Relaxed structures: GaAlAsSb

Superlattices of GaAlAsSb and GaInAsSb were built with (10-10) interfaces. Each has n planes of Al and then n of In, and n was varied. Each stands free: its atoms and lattice relaxed, so the two kinds of layer share one in-plane lattice. The two pure crystals are given unstrained, in the same structure.

Ga2AlInAs2Sb2 (Pm), 2 + 2 superlattice, relaxed in PBEsol:
{"group": "Pm", "cell": {"a": 8.491, "b": 4.243, "c": 11.963, "beta": 90.06}, "sites": [["Al", "1a", 0.5152, 0, 0.4994], ["Al", "1b", 0.7572, 0.5, 0.741], ["As", "1a", 0.2588, 0, 0.1182], ["As", "1a", 0.7488, 0, 0.6272], ["As", "1b", 0.5103, 0.5, 0.3865], ["As", "1b", 0.9982, 0.5, 0.8594], ["Ga", "1a", 0.4935, 0, 0.0008], ["Ga", "1a", 0.9871, 0, 0.5087], ["Ga", "1b", 0.2439, 0.5, 0.7504], ["Ga", "1b", 0.7368, 0.5, 0.2596], ["In", "1a", 0.0033, 0, 0.9911], ["In", "1b", 0.2633, 0.5, 0.2492], ["Sb", "1a", 0.2517, 0, 0.6226], ["Sb", "1a", 0.7393, 0, 0.1318], ["Sb", "1b", 0.5016, 0.5, 0.8727], ["Sb", "1b", 0.9911, 0.5, 0.3813]]}

Ga2AlInAs2Sb2 (Pm), 3 + 3 superlattice, relaxed in PBEsol:
{"group": "Pm", "cell": {"a": 7.325, "b": 4.25, "c": 20.75, "beta": 90.11}, "sites": [["Al", "1a", 0.3332, 0, 0.3275], ["Al", "1b", 0.1669, 0.5, 0.6625], ["Al", "1b", 0.4994, 0.5, 0.9927], ["As", "1a", 0.0156, 0, 0.6251], ["As", "1a", 0.3444, 0, 0.9568], ["As", "1a", 0.6519, 0, 0.2879], ["As", "1b", 0.1809, 0.5, 0.2915], ["As", "1b", 0.4841, 0.5, 0.6209], ["As", "1b", 0.8217, 0.5, 0.9558], ["Ga", "1a", 0.0063, 0, 0.5066], ["Ga", "1a", 0.3325, 0, 0.8383], ["Ga", "1a", 0.6605, 0, 0.1698], ["Ga", "1b", 0.1728, 0.5, 0.1732], ["Ga", "1b", 0.4941, 0.5, 0.503], ["Ga", "1b", 0.8345, 0.5, 0.838], ["In", "1a", 0.6662, 0, 0.6607], ["In", "1a", 0.9999, 0, 0.9976], ["In", "1b", 0.8328, 0.5, 0.3294], ["Sb", "1a", 0.0005, 0, 0.1324], ["Sb", "1a", 0.3335, 0, 0.4559], ["Sb", "1a", 0.6667, 0, 0.7953], ["Sb", "1b", 0.1677, 0.5, 0.7921], ["Sb", "1b", 0.4998, 0.5, 0.1219], ["Sb", "1b", 0.834, 0.5, 0.465]]}
